Relaxed structures: Y2ZnIn

Biaxial strain was applied to Y2ZnIn in the (110) plane. Positive strain is tensile. The atoms and the rest of the lattice relaxed, so that the only stress is the imposed one.

Y2ZnIn (Fm-3m), relaxed in HSE06 (our DFT code):
{"group": "Fm-3m", "cell": {"a": 7.36}, "sites": [["In", "4b", 0, 0, 0.5], ["Y", "8c", 0.25, 0.25, 0.25], ["Zn", "4a", 0, 0, 0]]}

Y2ZnIn (Fm-3m), relaxed in LDA (CP2K):
{"group": "Fm-3m", "cell": {"a": 7.165}, "sites": [["In", "4b", 0, 0, 0.5], ["Y", "8c", 0.25, 0.25, 0.25], ["Zn", "4a", 0, 0, 0]]}

Y2ZnIn (Fm-3m), +0.5% biaxial strain in the (110) plane, relaxed in r2SCAN (our DFT code):
{"group": "Immm", "cell": {"a": 5.175, "b": 5.216, "c": 7.377}, "sites": [["In", "2c", 0, 0, 0.5], ["Y", "4j", 0, 0.5, 0.2504], ["Zn", "2a", 0, 0, 0]]}

Y2ZnIn (Fm-3m), +0.5% biaxial strain in the (110) plane, relaxed in PBEsol (our DFT code):
{"group": "Immm", "cell": {"a": 5.113, "b": 5.154, "c": 7.289}, "sites": [["In", "2c", 0, 0, 0.5], ["Y", "4j", 0, 0.5, 0.2504], ["Zn", "2a", 0, 0, 0]]}

Y2ZnIn (Fm-3m), +0.5% biaxial strain in the (110) plane, relaxed in r2SCAN+SOC (our DFT code):
{"group": "Immm", "cell": {"a": 5.175, "b": 5.215, "c": 7.375}, "sites": [["In", "2c", 0, 0, 0.5], ["Y", "4j", 0, 0.5, 0.2504], ["Zn", "2a", 0, 0, 0]]}

Y2ZnIn (Fm-3m), +0.5% biaxial strain in the (110) plane, relaxed in HSE06 (our DFT code):
{"group": "Immm", "cell": {"a": 5.189, "b": 5.23, "c": 7.396}, "sites": [["In", "2c", 0, 0, 0.5], ["Y", "4j", 0, 0.5, 0.2503], ["Zn", "2a", 0, 0, 0]]}

Y2ZnIn (Fm-3m), +1% biaxial strain in the (110) plane, relaxed in r2SCAN (our DFT code):
{"group": "Immm", "cell": {"a": 5.16, "b": 5.242, "c": 7.414}, "sites": [["In", "2c", 0, 0, 0.5], ["Y", "4j", 0, 0.5, 0.2508], ["Zn", "2a", 0, 0, 0]]}

Y2ZnIn (Fm-3m), +1% biaxial strain in the (110) plane, relaxed in PBEsol (our DFT code):
{"group": "Immm", "cell": {"a": 5.097, "b": 5.18, "c": 7.325}, "sites": [["In", "2c", 0, 0, 0.5], ["Y", "4j", 0, 0.5, 0.2508], ["Zn", "2a", 0, 0, 0]]}

Y2ZnIn (Fm-3m), +1% biaxial strain in the (110) plane, relaxed in r2SCAN+SOC (our DFT code):
{"group": "Immm", "cell": {"a": 5.16, "b": 5.241, "c": 7.412}, "sites": [["In", "2c", 0, 0, 0.5], ["Y", "4j", 0, 0.5, 0.2507], ["Zn", "2a", 0, 0, 0]]}

Y2ZnIn (Fm-3m), +1% biaxial strain in the (110) plane, relaxed in HSE06 (our DFT code):
{"group": "Immm", "cell": {"a": 5.174, "b": 5.256, "c": 7.433}, "sites": [["In", "2c", 0, 0, 0.5], ["Y", "4j", 0, 0.5, 0.2507], ["Zn", "2a", 0, 0, 0]]}

Y2ZnIn (Fm-3m), +1.5% biaxial strain in the (110) plane, relaxed in r2SCAN (our DFT code):
{"group": "Immm", "cell": {"a": 5.145, "b": 5.268, "c": 7.451}, "sites": [["In", "2c", 0, 0, 0.5], ["Y", "4j", 0, 0.5, 0.2511], ["Zn", "2a", 0, 0, 0]]}

Y2ZnIn (Fm-3m), +1.5% biaxial strain in the (110) plane, relaxed in PBEsol (our DFT code):
{"group": "Immm", "cell": {"a": 5.081, "b": 5.205, "c": 7.362}, "sites": [["In", "2c", 0, 0, 0.5], ["Y", "4j", 0, 0.5, 0.2512], ["Zn", "2a", 0, 0, 0]]}

Y2ZnIn (Fm-3m), +1.5% biaxial strain in the (110) plane, relaxed in r2SCAN+SOC (our DFT code):
{"group": "Immm", "cell": {"a": 5.145, "b": 5.267, "c": 7.449}, "sites": [["In", "2c", 0, 0, 0.5], ["Y", "4j", 0, 0.5, 0.2511], ["Zn", "2a", 0, 0, 0]]}

Y2ZnIn (Fm-3m), +1.5% biaxial strain in the (110) plane, relaxed in HSE06 (our DFT code):
{"group": "Immm", "cell": {"a": 5.16, "b": 5.282, "c": 7.47}, "sites": [["In", "2c", 0, 0, 0.5], ["Y", "4j", 0, 0.5, 0.251], ["Zn", "2a", 0, 0, 0]]}

Y2ZnIn (Fm-3m), +1.5% biaxial strain in the (110) plane, relaxed in LDA (CP2K):
{"group": "Immm", "cell": {"a": 5.017, "b": 5.142, "c": 7.272}, "sites": [["In", "2c", 0, 0, 0.5], ["Y", "4j", 0, 0.5, 0.2512], ["Zn", "2a", 0, 0, 0]]}

Y2ZnIn (Fm-3m), +1.5% biaxial strain in the (110) plane, other dimensions held, relaxed in r2SCAN (our DFT code):
{"group": "Immm", "cell": {"a": 5.191, "b": 5.268, "c": 7.451}, "sites": [["In", "2c", 0, 0, 0.5], ["Y", "4j", 0, 0.5, 0.2507], ["Zn", "2a", 0, 0, 0]]}

Y2ZnIn (Fm-3m), +1.5% biaxial strain in the (110) plane, other dimensions held, relaxed in r2SCAN+SOC (our DFT code):
{"group": "Immm", "cell": {"a": 5.189, "b": 5.267, "c": 7.449}, "sites": [["In", "2c", 0, 0, 0.5], ["Y", "4j", 0, 0.5, 0.2507], ["Zn", "2a", 0, 0, 0]]}

Y2ZnIn (Fm-3m), +1.5% biaxial strain in the (110) plane, other dimensions held, relaxed in HSE06 (our DFT code):
{"group": "Immm", "cell": {"a": 5.204, "b": 5.282, "c": 7.47}, "sites": [["In", "2c", 0, 0, 0.5], ["Y", "4j", 0, 0.5, 0.2506], ["Zn", "2a", 0, 0, 0]]}
